Relaxed structures: Ru6IrAg

One point defect at a time was put into Ru6IrAg: Ru-on-Ag antisite; Ir-on-Ag antisite; Ir vacancy. The perfect cell has 32 atoms. Its lattice was held, and the atoms relaxed.

Ru6IrAg (P4/mmm), relaxed in PBEsol:
{"group": "P4/mmm", "cell": {"a": 3.797, "c": 7.648}, "sites": [["Ag", "1d", 0.5, 0.5, 0.5], ["Ir", "1c", 0.5, 0.5, 0], ["Ru", "1a", 0, 0, 0], ["Ru", "1b", 0, 0, 0.5], ["Ru", "4i", 0, 0.5, 0.2428]]}

A neutral Ru-on-Ag antisite in Ru6IrAg (P4/mmm), 32-atom cell, relaxed in r2SCAN:
{"group": "I4/mmm", "cell": {"a": 7.631, "c": 15.373}, "sites": [["Ag", "2a", 0, 0, 0], ["Ag", "4c", 0, 0.5, 0], ["Ir", "4d", 0, 0.5, 0.25], ["Ir", "4e", 0, 0, 0.2486], ["Ru", "2b", 0, 0, 0.5], ["Ru", "8f", 0.25, 0.25, 0.25], ["Ru", "8h", 0.2461, 0.2461, 0.5], ["Ru", "16n", 0, 0.244, 0.3735], ["Ru", "16n", 0, 0.2509, 0.129]]}

A neutral Ru-on-Ag antisite in Ru6IrAg (P4/mmm), 32-atom cell, relaxed in PBEsol:
{"group": "I4/mmm", "cell": {"a": 7.595, "c": 15.295}, "sites": [["Ag", "2a", 0, 0, 0], ["Ag", "4c", 0, 0.5, 0], ["Ir", "4d", 0, 0.5, 0.25], ["Ir", "4e", 0, 0, 0.2486], ["Ru", "2b", 0, 0, 0.5], ["Ru", "8f", 0.25, 0.25, 0.25], ["Ru", "8h", 0.2465, 0.2465, 0.5], ["Ru", "16n", 0, 0.2444, 0.3736], ["Ru", "16n", 0, 0.2509, 0.1287]]}

A neutral Ir-on-Ag antisite in Ru6IrAg (P4/mmm), 32-atom cell, relaxed in r2SCAN:
{"group": "I4/mmm", "cell": {"a": 7.631, "c": 15.373}, "sites": [["Ag", "2a", 0, 0, 0], ["Ag", "4c", 0, 0.5, 0], ["Ir", "2b", 0, 0, 0.5], ["Ir", "4d", 0, 0.5, 0.25], ["Ir", "4e", 0, 0, 0.2483], ["Ru", "8f", 0.25, 0.25, 0.25], ["Ru", "8h", 0.2468, 0.2468, 0.5], ["Ru", "16n", 0, 0.2449, 0.373], ["Ru", "16n", 0, 0.2507, 0.1289]]}

A neutral Ir-on-Ag antisite in Ru6IrAg (P4/mmm), 32-atom cell, relaxed in PBEsol:
{"group": "I4/mmm", "cell": {"a": 7.595, "c": 15.295}, "sites": [["Ag", "2a", 0, 0, 0], ["Ag", "4c", 0, 0.5, 0], ["Ir", "2b", 0, 0, 0.5], ["Ir", "4d", 0, 0.5, 0.25], ["Ir", "4e", 0, 0, 0.2484], ["Ru", "8f", 0.25, 0.25, 0.25], ["Ru", "8h", 0.2471, 0.2471, 0.5], ["Ru", "16n", 0, 0.2453, 0.3732], ["Ru", "16n", 0, 0.2507, 0.1286]]}

A neutral Ir vacancy in Ru6IrAg (P4/mmm), 32-atom cell, relaxed in r2SCAN:
{"group": "I4/mmm", "cell": {"a": 7.631, "c": 15.373}, "sites": [["Ag", "4d", 0, 0.5, 0.25], ["Ag", "4e", 0, 0, 0.2514], ["Ir", "2a", 0, 0, 0], ["Ir", "4c", 0, 0.5, 0], ["Ru", "8f", 0.25, 0.25, 0.25], ["Ru", "8h", 0.2494, 0.2494, 0.5], ["Ru", "16n", 0, 0.2418, 0.3829], ["Ru", "16n", 0, 0.2486, 0.1222]]}

A neutral Ir vacancy in Ru6IrAg (P4/mmm), 32-atom cell, relaxed in PBEsol:
{"group": "I4/mmm", "cell": {"a": 7.595, "c": 15.295}, "sites": [["Ag", "4d", 0, 0.5, 0.25], ["Ag", "4e", 0, 0, 0.2512], ["Ir", "2a", 0, 0, 0], ["Ir", "4c", 0, 0.5, 0], ["Ru", "8f", 0.25, 0.25, 0.25], ["Ru", "8h", 0.2493, 0.2493, 0.5], ["Ru", "16n", 0, 0.2428, 0.382], ["Ru", "16n", 0, 0.249, 0.1222]]}
